Computed properties of Cd3Sn2MgS6 (P4mm)

This crystal was modelled from Cd3Sn2ZnO6 (P4mm; itself made from SnO by substitution) by replacing Zn by Mg, then replacing O by S.

The geometry is from rVV10 (our DFT code, 420 eV cutoff) under symmetry constraints. Single-point runs followed with r2SCAN (VASP).

Computing times, on virtual CPUs of a shared Intel Xeon (Granite Rapids) server
Method | k-points | One run
rVV10 (our DFT code) | 7×7×3 | 2.1 min on 1 CPU
r2SCAN (VASP) | 7×7×3 | not given
One run is the wall time to compute the 12-atom cell from scratch, at fixed geometry with those k-points, plus any analysis of its bands, orbitals and charges, which differs between methods.

A machine-learned potential finds that this structure, once disturbed, distorts and gains at least 264 meV per atom. The density of states is a broadened average over interpolated bands, and can be 20% or more from the value at the Fermi level itself. The orbitals' densities at the program's own Fermi level add up to more than the rVV10 density of states. Two such values in three are over 10% too low, and some by half. The formation energy's elemental references include the S8 molecule. The geometry comes from the rVV10 functional, which tends to make lattice constants too large, by up to about 3%.

The crystal is tetragonal (P4mm). Its primitive cell in POSCAR format:
Cd3Sn2MgS6
1.0
5.0566 0 0
0 5.0566 0
0 0 12.0675
S Mg Cd Sn
6 1 3 2
Direct
0.5 0 0.9977
0 0.5 0.9977
0.5 0 0.3285
0 0.5 0.3285
0.5 0 0.6638
0 0.5 0.6638
0.5 0.5 0.6328
0 0 0.0601
0 0 0.7233
0.5 0.5 0.945
0.5 0.5 0.232
0 0 0.4268

Property | Method and value
Formation energy (eV/atom) | rVV10 gives −0.493
Volume per atom (Å³) | rVV10 gives 25.71
Density of states within 0.4 eV of E_F (states/eV per atom) | rVV10 gives 0.13, r2SCAN gives 0.07

It has no band gap in rVV10.